Crystal record: MgBeGe2As4 (I-4)

This crystal was derived from MgBeSi2As4 (I-4) by replacing Si by Ge.

Method
Structure relaxed by r2SCAN in our DFT code. Relaxed separately: the hybrid HSE06 (our DFT code), PBEsol (our DFT code) and r2SCAN+rVV10+SOC (our DFT code).

Computing times, on virtual CPUs of a shared AMD EPYC server
Method | k-points | One run
r2SCAN (our DFT code) | 7×7×7 | 87 s on 1 CPU
r2SCAN (VASP) | 7×7×7 | not given
PBEsol (our DFT code) | 7×7×7 | 70 s on 1 CPU
r2SCAN+rVV10+SOC (our DFT code) | 7×7×7 | 1.9 min on 2 CPUs
HSE06 (our DFT code) | 3×3×3 | 57 s on 1 CPU
HISS (our DFT code) | 3×3×3 | 53 s on 1 CPU
One run is the wall time to compute the 8-atom cell from scratch, at fixed geometry with those k-points, plus any analysis of its bands, orbitals and charges, which differs between methods. Semilocal runs correct the energies, forces and stresses of HSE06 (our DFT code) and HISS (our DFT code) for a coarse k-mesh, and a single run's time leaves them out.

The HSE06 k-mesh is coarse, which can put its gap about 0.1 eV off.

Structure
The crystal is tetragonal, I-4 (No. 82), with a = 5.635 Å, c = 11.179 Å. Its sites are Be 2d (1/2, 0, 1/4); Mg 2a (0, 0, 0); Ge 2b (0, 0, 1/2), 2c (0, 1/2, 1/4); As 8g (0.272, 0.247, 0.1336). Mg has 4 As at 2.55 Å; Be has 4 As at 2.30 Å; Ge has 4 As at 2.43 to 2.46 Å.

Properties
Band gap (eV): r2SCAN gives 0.90, HSE06 gives 1.27, PBEsol gives 0.50, r2SCAN+rVV10+SOC gives 0.80
Formation energy (eV/atom): r2SCAN gives −0.266, HSE06 gives −0.264, PBEsol gives −0.157, r2SCAN+rVV10+SOC gives −0.253
Volume per atom (Å³): r2SCAN gives 22.18, HSE06 gives 22.17, PBEsol gives 22.03, r2SCAN+rVV10+SOC gives 21.97
Bulk modulus (GPa): PBEsol gives 65
Harmonic-mean electron mass (m_e): r2SCAN gives 0.211, HSE06 gives 0.211, PBEsol gives 0.193, r2SCAN+rVV10+SOC gives 0.209
Harmonic-mean hole mass (m_e): r2SCAN gives 0.21, HSE06 gives 0.20, PBEsol gives 0.16, r2SCAN+rVV10+SOC gives 0.20

In r2SCAN the gap is indirect; the valence edge is mainly As p; the conduction edge is mainly As p and Ge s. The hybrid HISS in our DFT code disagrees on the band gap, giving 1.65 eV.

Stability
At 0 K, r2SCAN finds no imaginary vibration at the zone centre.